Relaxed structures: Ag3BiSe4

In Ag3BiSe4, every Ag atom was replaced by Li or Au. Each began in the structure of Ag3BiSe4, and the atoms and the lattice relaxed within its symmetry.

Li3BiSe4 (I-42m), relaxed in PBEsol (GPAW):
{"group": "I-42m", "cell": {"a": 6.024, "c": 11.278}, "sites": [["Bi", "2b", 0, 0, 0.5], ["Li", "2a", 0, 0, 0], ["Li", "4d", 0, 0.5, 0.25], ["Se", "8i", 0.2496, 0.2496, 0.3658]]}

Au3BiSe4 (I-42m), unstable to distortion according to a learned potential, relaxed in PBEsol (GPAW):
{"group": "I-42m", "cell": {"a": 6.043, "c": 11.928}, "sites": [["Au", "2a", 0, 0, 0], ["Au", "4d", 0, 0.5, 0.25], ["Bi", "2b", 0, 0, 0.5], ["Se", "8i", 0.2333, 0.2333, 0.8667]]}

Au3BiSe4 (I-42m), held on the lattice of Ag3BiSe4, relaxed in r2SCAN (VASP):
{"group": "I-42m", "cell": {"a": 6.105, "c": 12.138}, "sites": [["Au", "2a", 0, 0, 0], ["Au", "4d", 0, 0.5, 0.25], ["Bi", "2b", 0, 0, 0.5], ["Se", "8i", 0.2336, 0.2336, 0.8671]]}

Au3BiSe4 (I-42m), held on the lattice of Ag3BiSe4, relaxed in PBEsol (GPAW):
{"group": "I-42m", "cell": {"a": 6.044, "c": 11.971}, "sites": [["Au", "2a", 0, 0, 0], ["Au", "4d", 0, 0.5, 0.25], ["Bi", "2b", 0, 0, 0.5], ["Se", "8i", 0.2332, 0.2332, 0.8668]]}
